Relaxed structures: Zr3S5Te

In Zr3S5Te, every Zr atom was replaced by Ge, Sn or Hf. Each began in the structure of Zr3S5Te, and the atoms and the lattice relaxed within its symmetry.

Zr3S5Te (P3m1), relaxed in rev-vdW-DF2 (VASP):
{"group": "P3m1", "cell": {"a": 3.687, "c": 18.012}, "sites": [["S", "1b", "1/3", "2/3", 0.0781], ["S", "1b", "1/3", "2/3", 0.7565], ["S", "1c", "2/3", "1/3", 0.2387], ["S", "1c", "2/3", "1/3", 0.5955], ["S", "1c", "2/3", "1/3", 0.9173], ["Te", "1b", "1/3", "2/3", 0.4252], ["Zr", "1a", 0, 0, 0.3147], ["Zr", "1a", 0, 0, 0.6765], ["Zr", "1a", 0, 0, 0.9975]]}

Ge3S5Te (P3m1), relaxed in r2SCAN+D3(BJ) (VASP):
{"group": "P3m1", "cell": {"a": 3.427, "c": 18.44}, "sites": [["Ge", "1a", 0, 0, 0.3079], ["Ge", "1a", 0, 0, 0.6795], ["Ge", "1a", 0, 0, 0.9961], ["S", "1b", "1/3", "2/3", 0.0709], ["S", "1b", "1/3", "2/3", 0.7537], ["S", "1c", "2/3", "1/3", 0.236], ["S", "1c", "2/3", "1/3", 0.6042], ["S", "1c", "2/3", "1/3", 0.9217], ["Te", "1b", "1/3", "2/3", 0.43]]}

Sn3S5Te (P3m1), relaxed in r2SCAN+D3(BJ) (VASP):
{"group": "P3m1", "cell": {"a": 3.725, "c": 18.289}, "sites": [["S", "1b", "1/3", "2/3", 0.0762], ["S", "1b", "1/3", "2/3", 0.7561], ["S", "1c", "2/3", "1/3", 0.2376], ["S", "1c", "2/3", "1/3", 0.5983], ["S", "1c", "2/3", "1/3", 0.9187], ["Sn", "1a", 0, 0, 0.3166], ["Sn", "1a", 0, 0, 0.6777], ["Sn", "1a", 0, 0, 0.9975], ["Te", "1b", "1/3", "2/3", 0.4213]]}

Sn3S5Te (P3m1), held on the lattice of Zr3S5Te, relaxed in r2SCAN+D3(BJ) (VASP):
{"group": "P3m1", "cell": {"a": 3.714, "c": 18.068}, "sites": [["S", "1b", "1/3", "2/3", 0.0772], ["S", "1b", "1/3", "2/3", 0.7573], ["S", "1c", "2/3", "1/3", 0.2363], ["S", "1c", "2/3", "1/3", 0.5974], ["S", "1c", "2/3", "1/3", 0.9176], ["Sn", "1a", 0, 0, 0.3164], ["Sn", "1a", 0, 0, 0.6779], ["Sn", "1a", 0, 0, 0.9974], ["Te", "1b", "1/3", "2/3", 0.4224]]}

Sn3S5Te (P3m1), held on the lattice of Zr3S5Te, relaxed in rev-vdW-DF2 (VASP):
{"group": "P3m1", "cell": {"a": 3.687, "c": 18.009}, "sites": [["S", "1b", "1/3", "2/3", 0.0795], ["S", "1b", "1/3", "2/3", 0.7605], ["S", "1c", "2/3", "1/3", 0.2315], ["S", "1c", "2/3", "1/3", 0.595], ["S", "1c", "2/3", "1/3", 0.9146], ["Sn", "1a", 0, 0, 0.3138], ["Sn", "1a", 0, 0, 0.6784], ["Sn", "1a", 0, 0, 0.997], ["Te", "1b", "1/3", "2/3", 0.4297]]}
